Relaxed structures: Ti2SiGe

Films of Ti2SiGe with (010) faces were cut to different thicknesses. Each has the bulk's composition, and bare surfaces. Indices refer to the conventional cell of the ordered crystal (C2/m). The in-plane lattice was held at the bulk's, and all atoms relaxed.

Ti2SiGe (C2/m), relaxed in r2SCAN:
{"group": "C2/m", "cell": {"a": 8.487, "b": 3.653, "c": 4.417, "beta": 117.29}, "sites": [["Ge", "2c", 0, 0, 0.5], ["Si", "2b", 0, 0.5, 0], ["Ti", "4i", 0.2459, 0, 0.245]]}

The (010) surface of Ti2SiGe (C2/m), 3.6 Å film, relaxed in r2SCAN:
8
Lattice="7.5609 0.0546 0 -0.3393 4.4033 0 0 0 14.8129" pbc="T T F"
Ge 5.349 4.221 6.276
Ti 0.024 1.67 6.422
Ti 3.452 2.313 6.422
Si 1.568 4.193 6.672
Si 5.518 2.019 8.141
Ti 7.402 0.139 8.391
Ti 3.635 3.899 8.391
Ge 1.738 1.992 8.537

The (010) surface of Ti2SiGe (C2/m), 5.4 Å film, relaxed in r2SCAN:
12
Lattice="7.5609 0.0546 0 -0.3393 4.4033 0 0 0 16.6259" pbc="T T F"
Ge 5.349 4.221 6.325
Ti -0.128 1.803 6.532
Ti 3.604 2.181 6.532
Si 1.568 4.193 6.466
Ge 1.738 1.992 8.313
Si 5.518 2.019 8.313
Ti 7.236 4.128 8.313
Ti 3.461 4.313 8.313
Ti -0.128 1.803 10.094
Ti 3.604 2.181 10.094
Si 1.568 4.193 10.16
Ge 5.349 4.221 10.301

The (010) surface of Ti2SiGe (C2/m), 7.3 Å film, relaxed in r2SCAN:
16
Lattice="7.5609 0.0546 0 -0.3393 4.4033 0 0 0 18.4388" pbc="T T F"
Si 1.568 4.193 6.405
Ge 5.349 4.221 6.374
Ti -0.019 1.822 6.475
Ti 3.494 2.162 6.475
Si 5.518 2.019 8.149
Ge 1.738 1.992 8.355
Ti -0.257 4.15 8.359
Ti 3.393 4.237 8.359
Ti 3.693 1.976 10.079
Ti 7.343 2.063 10.079
Ge 5.349 4.221 10.084
Si 1.568 4.193 10.29
Si 5.518 2.019 12.034
Ti 3.592 4.051 11.964
Ti 7.105 4.391 11.964
Ge 1.738 1.992 12.065
